Relaxed structures: WSi2

In WSi2, a fraction x of the W atoms was replaced by Mo. Every composition used one cell of 6 atoms with 2 of these sites, and the atoms and the lattice relaxed.

WSi2 (Fmmm), relaxed in PBE (VASP):
{"group": "Fmmm", "cell": {"a": 4.566, "b": 4.568, "c": 7.868}, "sites": [["Si", "8i", 0, 0, 0.3345], ["W", "4a", 0, 0, 0]]}

MoWSi4 (Cmmm), relaxed in PBE (VASP):
{"group": "Cmmm", "cell": {"a": 4.558, "b": 7.871, "c": 4.56}, "sites": [["Mo", "2a", 0, 0, 0], ["Si", "4i", 0, 0.3346, 0], ["Si", "4j", 0, 0.1651, 0.5], ["W", "2c", 0, 0.5, 0.5]]}

MoSi2 (Fmmm), relaxed in PBE (VASP):
{"group": "Fmmm", "cell": {"a": 4.55, "b": 4.551, "c": 7.873}, "sites": [["Mo", "4a", 0, 0, 0], ["Si", "8i", 0, 0, 0.3351]]}
